Relaxed structures: Sn5Ge7

In Sn5Ge7, one Ge atom in 14 (site 4 of 4) was replaced by Si, P or In. All runs used one cell of 24 atoms, in which the atoms and the lattice relaxed.

Si substituting for Ge (site 4 of 4) in Sn5Ge7 (P2), 1 in 14, relaxed in r2SCAN:
24
Lattice="6.048 -6.0581 -0.0106 6.048 6.0581 -0.0106 -3.0399 0 9.0469" pbc="T T T"
Sn 6.048 -2.99 -0.011
Sn 9.067 -0.052 -0.006
Sn 6.048 3.059 -0.011
Ge 1.593 1.551 1.519
Ge 7.625 1.551 1.519
Ge 4.484 -1.548 1.571
Ge 4.484 4.495 1.572
Ge 3.082 -3.086 2.963
Sn -0.047 0.076 3.001
Sn 5.982 0.093 3.017
Ge 3.106 2.949 2.986
Ge 4.528 -4.41 4.513
Sn 1.502 -1.655 4.52
Sn 7.554 -1.655 4.505
Si 4.528 1.65 4.513
Sn 3.074 0.093 6.009
Sn 9.103 0.076 6.025
Ge 5.951 2.949 6.04
Ge 5.974 -3.086 6.063
Ge 4.572 -1.548 7.454
Ge 1.431 1.551 7.506
Ge 7.463 1.551 7.507
Ge 4.572 4.495 7.454
Sn -0.011 -0.052 9.031

Si substituting for Ge (site 4 of 4) in Sn5Ge7 (P2), 1 in 14, relaxed in PBEsol:
24
Lattice="6.0361 -6.0442 -0.0091 6.0361 6.0442 -0.0091 -3.0317 0 9.0305" pbc="T T T"
Sn 6.036 -2.982 -0.009
Sn 9.049 -0.056 -0.003
Sn 6.036 3.053 -0.009
Ge 1.592 1.548 1.514
Ge 7.611 1.547 1.517
Ge 4.479 -1.543 1.574
Ge 4.479 4.486 1.574
Ge 3.078 -3.08 2.956
Sn -0.043 0.079 2.997
Sn 5.973 0.096 3.017
Ge 3.102 2.94 2.98
Ge 4.52 -4.398 4.506
Sn 1.5 -1.655 4.513
Sn 7.541 -1.655 4.499
Si 4.52 1.648 4.506
Sn 3.068 0.096 5.996
Sn 9.084 0.079 6.016
Ge 5.938 2.94 6.033
Ge 5.963 -3.08 6.057
Ge 4.561 -1.543 7.439
Ge 4.562 4.486 7.438
Ge 1.429 1.547 7.495
Ge 7.448 1.548 7.498
Sn -0.008 -0.056 9.015

P substituting for Ge (site 4 of 4) in Sn5Ge7 (P2), 1 in 14, relaxed in r2SCAN:
24
Lattice="6.0763 -6.06 0.0099 6.0763 6.06 0.0099 -3.0234 0 9.06" pbc="T T T"
Sn 6.076 -2.973 0.01
Sn 6.076 3.063 0.01
Sn 9.099 -0.062 0.062
Ge 1.605 1.54 1.498
Ge 4.489 -1.542 1.588
Ge 7.656 1.579 1.561
Ge 4.522 4.488 1.606
Ge 3.114 -3.093 2.985
Sn -0.042 0.086 2.995
Sn 6.02 0.079 3.031
Ge 3.111 2.939 2.989
Ge 4.565 -4.407 4.54
Sn 1.522 -1.65 4.507
P 4.565 1.65 4.54
Sn 7.608 -1.65 4.573
Sn 3.109 0.079 6.049
Ge 6.015 -3.093 6.095
Sn 9.171 0.086 6.084
Ge 6.018 2.939 6.091
Ge 4.641 -1.542 7.492
Ge 1.474 1.579 7.519
Ge 4.608 4.488 7.474
Ge 7.524 1.54 7.582
Sn 0.031 -0.062 9.018

P substituting for Ge (site 4 of 4) in Sn5Ge7 (P2), 1 in 14, relaxed in PBEsol:
24
Lattice="6.0633 -6.0491 0.0038 6.0633 6.0491 0.0038 -3.026 0 9.0311" pbc="T T T"
Sn 6.063 -2.963 0.004
Sn 6.063 3.059 0.004
Sn 9.076 -0.071 0.06
Ge 1.61 1.535 1.485
Ge 7.639 1.576 1.547
Ge 4.48 -1.537 1.583
Ge 4.518 4.479 1.604
Ge 3.106 -3.088 2.969
Sn -0.038 0.094 2.986
Sn 6.007 0.084 3.019
Ge 3.109 2.932 2.979
Ge 4.55 -4.398 4.519
Sn 1.512 -1.653 4.489
P 4.55 1.645 4.519
Sn 7.589 -1.653 4.55
Sn 3.094 0.084 6.019
Ge 5.995 -3.088 6.07
Sn 9.139 0.094 6.052
Ge 5.992 2.932 6.06
Ge 4.582 4.479 7.435
Ge 4.62 -1.537 7.456
Ge 1.462 1.576 7.492
Ge 7.491 1.535 7.554
Sn 0.025 -0.071 8.979

In substituting for Ge (site 4 of 4) in Sn5Ge7 (P2), 1 in 14, relaxed in r2SCAN:
24
Lattice="6.0515 -6.0745 -0.0044 6.0515 6.0745 -0.0044 -3.0322 0 9.2266" pbc="T T T"
Sn 6.051 -3.056 -0.004
Sn 6.051 3.074 -0.004
Sn 3.003 -0.016 0.059
Ge 7.66 1.542 1.521
Ge 4.493 -1.597 1.574
Ge 1.543 1.563 1.584
Ge 4.469 4.553 1.56
Ge 3.037 3.032 2.915
Ge 3.083 -3.104 3.032
Sn 6.033 0.031 2.971
Sn -0.056 0.056 3.086
Ge 4.535 -4.429 4.609
Sn 1.513 -1.664 4.636
Sn 7.558 -1.664 4.582
In 4.535 1.691 4.609
Sn 9.126 0.056 6.132
Ge 5.988 -3.104 6.185
Sn 3.037 0.031 6.247
Ge 6.034 3.032 6.302
Ge 4.578 -1.597 7.644
Ge 7.528 1.563 7.634
Ge 1.411 1.542 7.697
Ge 4.602 4.553 7.658
Sn 6.067 -0.016 9.159

In substituting for Ge (site 4 of 4) in Sn5Ge7 (P2), 1 in 14, relaxed in PBEsol:
24
Lattice="6.0365 -6.0619 -0.0063 6.0365 6.0619 -0.0063 -3.0277 0 9.2043" pbc="T T T"
Sn 6.036 -3.05 -0.006
Sn 6.036 3.069 -0.006
Sn 2.997 -0.017 0.06
Ge 7.64 1.539 1.513
Ge 4.482 -1.595 1.572
Ge 1.537 1.557 1.581
Ge 4.461 4.546 1.555
Ge 3.031 3.026 2.905
Ge 3.073 -3.1 3.022
Sn 6.016 0.036 2.966
Sn -0.055 0.055 3.082
Ge 4.523 -4.418 4.596
Sn 1.508 -1.665 4.624
Sn 7.537 -1.665 4.568
In 4.523 1.695 4.596
Sn 9.1 0.055 6.109
Ge 5.972 -3.1 6.17
Sn 3.029 0.036 6.226
Ge 6.014 3.026 6.287
Ge 4.563 -1.595 7.62
Ge 7.508 1.557 7.611
Ge 4.584 4.546 7.636
Ge 1.405 1.539 7.679
Sn 6.049 -0.017 9.131
